Relaxed structures: Mg2V2O7

Biaxial strain was applied to Mg2V2O7 in the (010) plane. Positive strain is tensile. The atoms and the rest of the lattice relaxed, so that the only stress is the imposed one.

Mg2V2O7 (P-1), -1% biaxial strain in the (010) plane, relaxed in r2SCAN:
{"group": "P-1", "cell": {"a": 4.881, "b": 5.438, "c": 10.486, "alpha": 100.72, "beta": 102.4, "gamma": 98.41}, "sites": [["Mg", "2i", 0.0104, 0.2869, 0.0833], ["Mg", "2i", 0.0756, 0.2874, 0.5827], ["O", "2i", 0.1256, 0.4603, 0.7847], ["O", "2i", 0.1918, 0.079, 0.9323], ["O", "2i", 0.2072, 0.0543, 0.4365], ["O", "2i", 0.2642, 0.6168, 0.5403], ["O", "2i", 0.2918, 0.5786, 0.0435], ["O", "2i", 0.323, 0.2582, 0.2307], ["O", "2i", 0.3986, 0.1259, 0.7088], ["V", "2i", 0.3554, 0.2945, 0.8637], ["V", "2i", 0.4648, 0.1488, 0.3589]]}

Mg2V2O7 (P-1), -1% biaxial strain in the (010) plane, relaxed in PBEsol:
{"group": "P-1", "cell": {"a": 4.889, "b": 5.453, "c": 10.47, "alpha": 100.78, "beta": 102.38, "gamma": 98.49}, "sites": [["Mg", "2i", 0.0101, 0.2865, 0.0833], ["Mg", "2i", 0.0756, 0.2873, 0.583], ["O", "2i", 0.1261, 0.4609, 0.7849], ["O", "2i", 0.1918, 0.0798, 0.9332], ["O", "2i", 0.2103, 0.0528, 0.4383], ["O", "2i", 0.2635, 0.6162, 0.5403], ["O", "2i", 0.2919, 0.5768, 0.0429], ["O", "2i", 0.3209, 0.2564, 0.2319], ["O", "2i", 0.3977, 0.1246, 0.7104], ["V", "2i", 0.3549, 0.2957, 0.8647], ["V", "2i", 0.4665, 0.1475, 0.3596]]}

Mg2V2O7 (P-1), -2% biaxial strain in the (010) plane, relaxed in r2SCAN:
{"group": "P-1", "cell": {"a": 4.832, "b": 5.471, "c": 10.38, "alpha": 100.41, "beta": 102.4, "gamma": 98.31}, "sites": [["Mg", "2i", 0.0087, 0.2842, 0.0829], ["Mg", "2i", 0.0773, 0.288, 0.582], ["O", "2i", 0.1184, 0.4607, 0.7831], ["O", "2i", 0.1907, 0.0796, 0.9313], ["O", "2i", 0.2041, 0.0543, 0.4347], ["O", "2i", 0.2647, 0.6193, 0.5406], ["O", "2i", 0.2908, 0.5758, 0.0421], ["O", "2i", 0.3298, 0.2523, 0.2266], ["O", "2i", 0.4003, 0.1332, 0.708], ["V", "2i", 0.3534, 0.2986, 0.864], ["V", "2i", 0.4673, 0.145, 0.3577]]}

Mg2V2O7 (P-1), -2% biaxial strain in the (010) plane, relaxed in PBEsol:
{"group": "P-1", "cell": {"a": 4.84, "b": 5.488, "c": 10.365, "alpha": 100.39, "beta": 102.38, "gamma": 98.39}, "sites": [["Mg", "2i", 0.0079, 0.2836, 0.0827], ["Mg", "2i", 0.0775, 0.2879, 0.5823], ["O", "2i", 0.1196, 0.4616, 0.7834], ["O", "2i", 0.1912, 0.0805, 0.9325], ["O", "2i", 0.2076, 0.0526, 0.4368], ["O", "2i", 0.264, 0.6186, 0.5406], ["O", "2i", 0.2908, 0.5744, 0.042], ["O", "2i", 0.3271, 0.2504, 0.2279], ["O", "2i", 0.3985, 0.1314, 0.7093], ["V", "2i", 0.3531, 0.2994, 0.8648], ["V", "2i", 0.4693, 0.1437, 0.3586]]}

Mg2V2O7 (P-1), -3% biaxial strain in the (010) plane, relaxed in r2SCAN:
{"group": "P-1", "cell": {"a": 4.782, "b": 5.503, "c": 10.274, "alpha": 100.08, "beta": 102.4, "gamma": 98.24}, "sites": [["Mg", "2i", 0.007, 0.2817, 0.0826], ["Mg", "2i", 0.0793, 0.289, 0.581], ["O", "2i", 0.1107, 0.4609, 0.7811], ["O", "2i", 0.1891, 0.0801, 0.9296], ["O", "2i", 0.1999, 0.0548, 0.4322], ["O", "2i", 0.2658, 0.6221, 0.541], ["O", "2i", 0.2897, 0.5733, 0.0407], ["O", "2i", 0.338, 0.2463, 0.2218], ["O", "2i", 0.4032, 0.141, 0.707], ["V", "2i", 0.3512, 0.3028, 0.864], ["V", "2i", 0.4695, 0.1409, 0.3561]]}

Mg2V2O7 (P-1), -3% biaxial strain in the (010) plane, relaxed in PBEsol:
{"group": "P-1", "cell": {"a": 4.791, "b": 5.523, "c": 10.259, "alpha": 100.03, "beta": 102.38, "gamma": 98.33}, "sites": [["Mg", "2i", 0.0057, 0.281, 0.0825], ["Mg", "2i", 0.0795, 0.2888, 0.5813], ["O", "2i", 0.1125, 0.4619, 0.7817], ["O", "2i", 0.1901, 0.0811, 0.9312], ["O", "2i", 0.204, 0.0526, 0.4347], ["O", "2i", 0.2649, 0.6212, 0.5411], ["O", "2i", 0.2896, 0.5719, 0.0408], ["O", "2i", 0.3342, 0.2443, 0.2234], ["O", "2i", 0.4009, 0.1387, 0.7085], ["V", "2i", 0.3512, 0.3033, 0.8648], ["V", "2i", 0.4717, 0.1397, 0.3573]]}

Mg2V2O7 (P-1), -3% biaxial strain in the (010) plane, other dimensions held, relaxed in r2SCAN:
{"group": "P-1", "cell": {"a": 4.782, "b": 5.395, "c": 10.274, "alpha": 100.69, "beta": 102.4, "gamma": 98.32}, "sites": [["Mg", "2i", 0.0137, 0.2838, 0.0829], ["Mg", "2i", 0.0783, 0.2895, 0.5809], ["O", "2i", 0.1001, 0.4596, 0.7794], ["O", "2i", 0.1853, 0.0756, 0.9249], ["O", "2i", 0.1904, 0.0581, 0.4267], ["O", "2i", 0.2677, 0.6229, 0.5399], ["O", "2i", 0.2897, 0.5744, 0.0371], ["O", "2i", 0.3515, 0.2479, 0.2172], ["O", "2i", 0.4099, 0.151, 0.7055], ["V", "2i", 0.3476, 0.3071, 0.8638], ["V", "2i", 0.4656, 0.14, 0.3533]]}

Mg2V2O7 (P-1), -3% biaxial strain in the (010) plane, other dimensions held, relaxed in PBEsol:
{"group": "P-1", "cell": {"a": 4.791, "b": 5.409, "c": 10.259, "alpha": 100.84, "beta": 102.38, "gamma": 98.38}, "sites": [["Mg", "2i", 0.0132, 0.2834, 0.0826], ["Mg", "2i", 0.0785, 0.2897, 0.5811], ["O", "2i", 0.101, 0.46, 0.7798], ["O", "2i", 0.1858, 0.0759, 0.9256], ["O", "2i", 0.1924, 0.0567, 0.4278], ["O", "2i", 0.2672, 0.6219, 0.5395], ["O", "2i", 0.2898, 0.5734, 0.0372], ["O", "2i", 0.3499, 0.2469, 0.218], ["O", "2i", 0.4086, 0.1497, 0.7063], ["V", "2i", 0.3473, 0.3073, 0.8643], ["V", "2i", 0.4668, 0.1392, 0.354]]}
